Relaxed structures: Mg7Sb

In Mg7Sb, one Mg atom in 28 (next to 12 Mg) was replaced by Li, Mn or Cd. All runs used one cell of 32 atoms, in which the atoms and the lattice relaxed.

Mg7Sb (Fm-3m), relaxed in r2SCAN (VASP):
{"group": "Fm-3m", "cell": {"a": 8.963}, "sites": [["Mg", "4a", 0, 0, 0], ["Mg", "24d", 0, 0.25, 0.25], ["Sb", "4b", 0, 0, 0.5]]}

Mg7Sb (Fm-3m), relaxed in PBEsol (VASP):
{"group": "Fm-3m", "cell": {"a": 8.962}, "sites": [["Mg", "4a", 0, 0, 0], ["Mg", "24d", 0, 0.25, 0.25], ["Sb", "4b", 0, 0, 0.5]]}

Mg7Sb (Fm-3m), relaxed in SOGGA (VASP):
{"group": "Fm-3m", "cell": {"a": 8.947}, "sites": [["Mg", "4a", 0, 0, 0], ["Mg", "24d", 0, 0.25, 0.25], ["Sb", "4b", 0, 0, 0.5]]}

Li substituting for Mg (next to 12 Mg) in Mg7Sb (Fm-3m), 1 in 28, relaxed in r2SCAN (VASP):
{"group": "Pm-3m", "cell": {"a": 8.952}, "sites": [["Li", "1a", 0, 0, 0], ["Mg", "3c", 0, 0.5, 0.5], ["Mg", "12i", 0, 0.2485, 0.2485], ["Mg", "12j", 0.2495, 0.2495, 0.5], ["Sb", "1b", 0.5, 0.5, 0.5], ["Sb", "3d", 0, 0, 0.5]]}

Li substituting for Mg (next to 12 Mg) in Mg7Sb (Fm-3m), 1 in 28, relaxed in PBEsol (VASP):
{"group": "Pm-3m", "cell": {"a": 8.95}, "sites": [["Li", "1a", 0, 0, 0], ["Mg", "3c", 0, 0.5, 0.5], ["Mg", "12i", 0, 0.2484, 0.2484], ["Mg", "12j", 0.2495, 0.2495, 0.5], ["Sb", "1b", 0.5, 0.5, 0.5], ["Sb", "3d", 0, 0, 0.5]]}

Li substituting for Mg (next to 12 Mg) in Mg7Sb (Fm-3m), 1 in 28, relaxed in SOGGA (VASP):
{"group": "Pm-3m", "cell": {"a": 8.935}, "sites": [["Li", "1a", 0, 0, 0], ["Mg", "3c", 0, 0.5, 0.5], ["Mg", "12i", 0, 0.2484, 0.2484], ["Mg", "12j", 0.2495, 0.2495, 0.5], ["Sb", "1b", 0.5, 0.5, 0.5], ["Sb", "3d", 0, 0, 0.5]]}

Mn substituting for Mg (next to 12 Mg) in Mg7Sb (Fm-3m), 1 in 28, spin-polarized, relaxed in r2SCAN (VASP):
{"group": "Pm-3m", "cell": {"a": 8.927}, "sites": [["Mg", "3c", 0, 0.5, 0.5], ["Mg", "12i", 0, 0.2452, 0.2452], ["Mg", "12j", 0.2497, 0.2497, 0.5], ["Mn", "1a", 0, 0, 0], ["Sb", "1b", 0.5, 0.5, 0.5], ["Sb", "3d", 0, 0, 0.5]]}

Mn substituting for Mg (next to 12 Mg) in Mg7Sb (Fm-3m), 1 in 28, spin-polarized, relaxed in PBEsol (VASP):
{"group": "Pm-3m", "cell": {"a": 8.909}, "sites": [["Mg", "3c", 0, 0.5, 0.5], ["Mg", "12i", 0, 0.2429, 0.2429], ["Mg", "12j", 0.2492, 0.2492, 0.5], ["Mn", "1a", 0, 0, 0], ["Sb", "1b", 0.5, 0.5, 0.5], ["Sb", "3d", 0, 0, 0.5]]}

Mn substituting for Mg (next to 12 Mg) in Mg7Sb (Fm-3m), 1 in 28, spin-polarized, relaxed in SOGGA (VASP):
{"group": "Pm-3m", "cell": {"a": 8.896}, "sites": [["Mg", "3c", 0, 0.5, 0.5], ["Mg", "12i", 0, 0.2431, 0.2431], ["Mg", "12j", 0.2492, 0.2492, 0.5], ["Mn", "1a", 0, 0, 0], ["Sb", "1b", 0.5, 0.5, 0.5], ["Sb", "3d", 0, 0, 0.5]]}

Cd substituting for Mg (next to 12 Mg) in Mg7Sb (Fm-3m), 1 in 28, relaxed in r2SCAN (VASP):
{"group": "Pm-3m", "cell": {"a": 8.939}, "sites": [["Cd", "1a", 0, 0, 0], ["Mg", "3c", 0, 0.5, 0.5], ["Mg", "12i", 0, 0.2484, 0.2484], ["Mg", "12j", 0.2494, 0.2494, 0.5], ["Sb", "1b", 0.5, 0.5, 0.5], ["Sb", "3d", 0, 0, 0.5]]}

Cd substituting for Mg (next to 12 Mg) in Mg7Sb (Fm-3m), 1 in 28, relaxed in PBEsol (VASP):
{"group": "Pm-3m", "cell": {"a": 8.934}, "sites": [["Cd", "1a", 0, 0, 0], ["Mg", "3c", 0, 0.5, 0.5], ["Mg", "12i", 0, 0.248, 0.248], ["Mg", "12j", 0.2493, 0.2493, 0.5], ["Sb", "1b", 0.5, 0.5, 0.5], ["Sb", "3d", 0, 0, 0.5]]}

Cd substituting for Mg (next to 12 Mg) in Mg7Sb (Fm-3m), 1 in 28, relaxed in SOGGA (VASP):
{"group": "Pm-3m", "cell": {"a": 8.919}, "sites": [["Cd", "1a", 0, 0, 0], ["Mg", "3c", 0, 0.5, 0.5], ["Mg", "12i", 0, 0.2479, 0.2479], ["Mg", "12j", 0.2493, 0.2493, 0.5], ["Sb", "1b", 0.5, 0.5, 0.5], ["Sb", "3d", 0, 0, 0.5]]}
